Relaxed structures: Ti3Co4Ag

In Ti3Co4Ag, every Ti atom was replaced by Al, Nb, Ta or W. Each began in the structure of Ti3Co4Ag, and the atoms and the lattice relaxed within its symmetry.

W3Co4Ag (P3m1), held on the lattice of Ti3Co4Ag, spin-polarized, relaxed in PBEsol (VASP):
{"group": "P3m1", "cell": {"a": 2.696, "c": 16.78}, "sites": [["Ag", "1a", 0, 0, 0.9307], ["Co", "1a", 0, 0, 0.1948], ["Co", "1a", 0, 0, 0.6933], ["Co", "1c", "2/3", "1/3", 0.3065], ["Co", "1c", "2/3", "1/3", 0.8004], ["W", "1a", 0, 0, 0.4259], ["W", "1c", "2/3", "1/3", 0.0765], ["W", "1c", "2/3", "1/3", 0.572]]}
